Relaxed structures: MgZnSiGeO6

One point defect at a time was put into MgZnSiGeO6: Ge-on-Mg antisite; Ge vacancy. The perfect cell has 40 atoms. Its lattice was held, and the atoms relaxed.

A neutral Ge-on-Mg antisite in MgZnSiGeO6 (R3), 40-atom cell, relaxed in PBE:
{"group": "R3", "cell": {"a": 9.819, "c": 13.904}, "sites": [["Ge", "3a", 0, 0, 0.1527], ["Ge", "3a", 0, 0, 0.3661], ["Ge", "9b", 0.1684, 0.3369, 0.4914], ["Mg", "9b", 0.0005, 0.5012, 0.3604], ["O", "9b", 0.0002, 0.8105, 0.577], ["O", "9b", 0.0178, 0.8471, 0.2349], ["O", "9b", 0.0233, 0.1817, 0.0919], ["O", "9b", 0.0242, 0.3545, 0.2462], ["O", "9b", 0.0257, 0.6776, 0.0919], ["O", "9b", 0.1501, 0.4703, 0.098], ["O", "9b", 0.1505, 0.0059, 0.7628], ["O", "9b", 0.1659, 0.1417, 0.9114], ["Si", "3a", 0, 0, 0.842], ["Si", "9b", 0.001, 0.5014, 0.8412], ["Zn", "3a", 0, 0, 0.6303], ["Zn", "9b", 0.0008, 0.5004, 0.6292]]}

A neutral Ge vacancy in MgZnSiGeO6 (R3), 40-atom cell, spin-polarized, relaxed in PBE:
{"group": "R3", "cell": {"a": 9.819, "c": 13.904}, "sites": [["Ge", "9b", 0.1629, 0.3343, 0.49], ["Mg", "3a", 0, 0, 0.3329], ["Mg", "9b", 0.1653, 0.8298, 0.6946], ["O", "9b", 0.0031, 0.8149, 0.578], ["O", "9b", 0.0169, 0.6724, 0.0982], ["O", "9b", 0.0253, 0.8444, 0.247], ["O", "9b", 0.0281, 0.3578, 0.2432], ["O", "9b", 0.0398, 0.2181, 0.0867], ["O", "9b", 0.1502, 0.0043, 0.7636], ["O", "9b", 0.1657, 0.4843, 0.0941], ["O", "9b", 0.1668, 0.1388, 0.9135], ["Si", "3a", 0, 0, 0.8444], ["Si", "9b", 0.0005, 0.5072, 0.8431], ["Zn", "3a", 0, 0, 0.6336], ["Zn", "9b", 0.0025, 0.4995, 0.6261]]}
